Relaxed structures: B3N2As

One point defect at a time was put into B3N2As: N vacancy (site 3 of 4); As vacancy (site 1 of 2); N interstitial. The perfect cell has 48 atoms. Its lattice was held, and the atoms relaxed.

A neutral N vacancy (site 3 of 4) in B3N2As (P3m1), 48-atom cell, relaxed in r2SCAN:
{"group": "P3m1", "cell": {"a": 5.691, "c": 14.201}, "sites": [["As", "1b", "1/3", "2/3", 0.968], ["As", "1c", "2/3", "1/3", 0.614], ["As", "3d", 0.1669, 0.3337, 0.6124], ["As", "3d", 0.3321, 0.166, 0.9694], ["B", "1a", 0, 0, 0.1931], ["B", "1a", 0, 0, 0.6786], ["B", "1b", "1/3", "2/3", 0.3232], ["B", "1b", "1/3", "2/3", 0.823], ["B", "1c", "2/3", "1/3", 0.0363], ["B", "1c", "2/3", "1/3", 0.4633], ["B", "3d", 0.0001, 0.5, 0.6794], ["B", "3d", 0.0078, 0.5039, 0.179], ["B", "3d", 0.1637, 0.3275, 0.4643], ["B", "3d", 0.1673, 0.3345, 0.0375], ["B", "3d", 0.333, 0.1665, 0.8231], ["B", "3d", 0.439, 0.2195, 0.3307], ["N", "1a", 0, 0, 0.7885], ["N", "1b", "1/3", "2/3", 0.4315], ["N", "1c", "2/3", "1/3", 0.1436], ["N", "3d", 0.0008, 0.5004, 0.7891], ["N", "3d", 0.0057, 0.5028, 0.2867], ["N", "3d", 0.1709, 0.3419, 0.1443], ["N", "3d", 0.3299, 0.165, 0.4337]]}

A neutral N vacancy (site 3 of 4) in B3N2As (P3m1), 48-atom cell, relaxed in PBEsol:
{"group": "P3m1", "cell": {"a": 5.58, "c": 14.425}, "sites": [["As", "1b", "1/3", "2/3", 0.9693], ["As", "1c", "2/3", "1/3", 0.61], ["As", "3d", 0.1678, 0.3355, 0.6113], ["As", "3d", 0.3322, 0.1661, 0.9688], ["B", "1a", 0, 0, 0.1903], ["B", "1a", 0, 0, 0.6822], ["B", "1b", "1/3", "2/3", 0.3226], ["B", "1b", "1/3", "2/3", 0.824], ["B", "1c", "2/3", "1/3", 0.0402], ["B", "1c", "2/3", "1/3", 0.4383], ["B", "3d", 0.0044, 0.5022, 0.18], ["B", "3d", 0.1648, 0.3295, 0.463], ["B", "3d", 0.1663, 0.3325, 0.0416], ["B", "3d", 0.3332, 0.1666, 0.8229], ["B", "3d", 0.4118, 0.2059, 0.328], ["B", "3d", 0.5017, 0.0033, 0.6845], ["N", "1a", 0, 0, 0.7898], ["N", "1b", "1/3", "2/3", 0.4304], ["N", "1c", "2/3", "1/3", 0.1458], ["N", "3d", 0.0012, 0.5006, 0.7916], ["N", "3d", 0.0044, 0.5022, 0.2867], ["N", "3d", 0.168, 0.336, 0.1471], ["N", "3d", 0.3239, 0.1619, 0.4306]]}

A neutral As vacancy (site 1 of 2) in B3N2As (P3m1), 48-atom cell, relaxed in r2SCAN:
47
Lattice="2.8454 -4.9283 0 -5.6907 0 0 0 0 -14.2011" pbc="T T T"
As -2.827 -3.296 -13.785
As 0.039 -3.311 -13.82
As -4.227 -0.842 -13.82
B 0.073 -3.223 -11.763
B -4.286 -0.916 -11.763
B -2.838 -3.29 -11.716
N 0.237 -1.78 -11.348
N -1.493 -4.066 -11.235
N 1.317 -4.04 -11.204
N -2.957 -1.585 -11.204
B -1.72 -0.65 -11.055
B -0.538 -1.332 -10.194
B -1.471 -4.079 -9.696
B 1.35 -3.979 -9.623
B -2.993 -1.644 -9.623
As -1.421 -2.418 -8.751
As -0.039 -0.024 -8.751
As -0.042 -4.904 -8.714
As 1.262 -2.371 -8.572
B -4.188 -2.511 -6.603
B -1.383 -2.479 -6.642
B -5.658 -0.027 -6.642
B -2.843 -0.001 -6.625
N -1.386 -0.842 -6.153
N -2.792 -3.316 -6.128
N 0.024 -3.318 -6.123
N -4.228 -0.826 -6.123
B -2.801 -3.311 -4.587
B 0.034 -3.307 -4.586
B -4.233 -0.84 -4.586
B -1.388 -0.841 -4.609
N 1.46 -4.13 -4.098
N -2.807 -1.663 -4.098
N 0.034 -1.662 -4.095
N -1.389 -4.126 -4.044
B 1.458 -4.136 -2.565
B -2.802 -1.658 -2.565
B 0.027 -1.658 -2.559
B -1.39 -4.126 -2.498
N -4.233 -2.485 -2.066
N -1.394 -2.437 -2.023
N -2.768 -0.045 -2.037
N -0.009 -0.038 -2.023
B -4.234 -2.484 -0.528
B -1.387 -2.194 -0.483
B -2.564 -0.162 -0.502
B -0.216 -0.166 -0.483

A neutral As vacancy (site 1 of 2) in B3N2As (P3m1), 48-atom cell, relaxed in PBEsol:
47
Lattice="2.79 -4.8324 0 -5.58 0 0 0 0 -14.4253" pbc="T T T"
As -2.72 -3.262 -13.979
As -0.041 -3.28 -14.017
As -4.154 -0.741 -14.017
B -2.844 -3.191 -11.875
B 0.007 -3.196 -11.922
B -4.204 -0.824 -11.922
N 0.046 -1.637 -11.543
N -1.434 -4.004 -11.404
N 1.348 -3.945 -11.377
N -2.885 -1.611 -11.377
B -1.453 -0.772 -11.352
B -0.465 -1.342 -10.146
B -1.437 -4.003 -9.857
B 1.332 -3.897 -9.828
B -2.934 -1.621 -9.828
As -0.027 -4.817 -8.837
As 2.742 -4.804 -8.81
As -1.443 -2.389 -8.81
As 1.237 -2.325 -8.669
B -4.115 -2.456 -6.665
B -1.35 -2.438 -6.69
B -5.538 -0.028 -6.69
B -2.773 -0.01 -6.701
N -2.732 -3.255 -6.199
N 0.03 -3.251 -6.207
N -4.144 -0.816 -6.207
N -1.359 -0.826 -6.235
B -1.362 -0.825 -4.674
B -2.742 -3.249 -4.641
B 0.03 -3.247 -4.646
B -4.148 -0.819 -4.646
N 1.431 -4.047 -4.172
N -2.755 -1.632 -4.172
N 0.035 -1.631 -4.173
N -1.36 -4.047 -4.108
B 1.427 -4.068 -2.629
B -2.738 -1.618 -2.629
B 0.011 -1.617 -2.627
B -1.363 -4.046 -2.522
N -4.154 -2.434 -2.125
N -1.366 -2.386 -2.097
N -2.72 -0.04 -2.104
N -0.012 -0.04 -2.097
B -4.158 -2.432 -0.63
B -1.367 -1.831 -0.594
B -2.253 -0.31 -0.606
B -0.493 -0.316 -0.594

A neutral N interstitial in B3N2As (P3m1), 48-atom cell, relaxed in r2SCAN:
49
Lattice="2.8454 -4.9283 0 -5.6907 0 0 0 0 -14.2011" pbc="T T T"
As -2.846 -3.308 -13.711
As -4.255 -0.84 -13.733
As -1.418 -0.831 -13.713
N 0.212 -3.451 -12.657
B -0.378 -3.087 -11.553
B -4.248 -0.849 -11.608
B -2.88 -3.407 -11.541
B -1.35 -0.757 -11.544
N -2.902 -1.627 -11.134
N -0.084 -1.627 -11.055
N 1.715 -4.293 -11.015
N -1.497 -4.069 -11.049
B 1.465 -4.149 -9.584
B -2.885 -1.637 -9.606
B -1.47 -4.111 -9.534
B -0.035 -1.629 -9.539
As -0.003 -4.923 -8.688
As -1.463 -2.458 -8.654
As 1.401 -2.491 -8.689
As 0.002 -0.021 -8.563
B 1.436 -2.492 -6.655
B -2.829 -0.024 -6.654
B -1.426 -2.479 -6.642
B -5.665 -0.033 -6.612
N -2.832 -3.311 -6.163
N 0.012 -3.309 -6.16
N -4.249 -0.849 -6.16
N -1.408 -0.845 -6.162
B -2.831 -3.305 -4.649
B 0.013 -3.309 -4.632
B -4.243 -0.853 -4.646
B -1.412 -0.849 -4.648
N -2.825 -1.671 -4.189
N -1.414 -4.136 -4.142
N 1.448 -4.137 -4.145
N 0.015 -1.661 -4.142
B -2.825 -1.671 -2.684
B -1.425 -4.144 -2.623
B 1.462 -4.145 -2.628
B 0.017 -1.646 -2.622
N -4.187 -2.455 -2.178
N -1.458 -2.46 -2.157
N -2.826 -0.099 -2.18
N -5.674 -0.025 -2.076
B -4.157 -2.43 -0.656
B -2.831 -0.131 -0.661
B -1.513 -2.427 -0.617
B 0.006 -0.018 -0.517
As 0.014 -3.306 -0.091

A neutral N interstitial in B3N2As (P3m1), 48-atom cell, relaxed in PBEsol:
49
Lattice="2.79 -4.8324 0 -5.58 0 0 0 0 -14.4253" pbc="T T T"
As -2.831 -3.214 -13.888
As -4.194 -0.813 -13.917
As -1.437 -0.795 -13.89
N 0.24 -3.406 -12.975
B -2.775 -3.286 -11.715
B 0.019 -3.247 -11.672
B -4.197 -0.813 -11.739
B -1.346 -0.811 -11.717
N -2.78 -1.632 -11.308
N -1.425 -4.073 -11.234
N 1.493 -4.099 -11.178
N 0.012 -1.591 -11.24
B -2.783 -1.63 -9.775
B -1.4 -4.064 -9.726
B 1.456 -4.079 -9.688
B 0.015 -1.616 -9.73
As -1.388 -2.437 -8.771
As 1.41 -2.442 -8.762
As -2.775 -0.025 -8.762
As -5.544 -0.04 -8.67
B -1.394 -2.433 -6.715
B 1.4 -2.432 -6.711
B -2.788 -0.022 -6.71
B 0.008 -0.022 -6.69
N -2.787 -3.242 -6.25
N 0 -3.238 -6.241
N -4.184 -0.823 -6.241
N -1.39 -0.823 -6.249
B -2.79 -3.235 -4.715
B -0.002 -3.237 -4.693
B -4.182 -0.823 -4.709
B -1.397 -0.824 -4.714
N -2.789 -1.628 -4.272
N -1.409 -4.046 -4.211
N 1.403 -4.048 -4.216
N -0.004 -1.614 -4.21
B -2.792 -1.626 -2.763
B -1.414 -4.046 -2.672
B 1.403 -4.048 -2.68
B -0.007 -1.609 -2.672
N -4.135 -2.398 -2.251
N -2.795 -0.077 -2.254
N -1.453 -2.399 -2.231
N -0.011 -0.009 -2.109
B -4.068 -2.343 -0.729
B -1.567 -2.332 -0.69
B -2.808 -0.158 -0.734
B 2.76 -4.83 -0.541
As -0.036 -3.213 -0.171
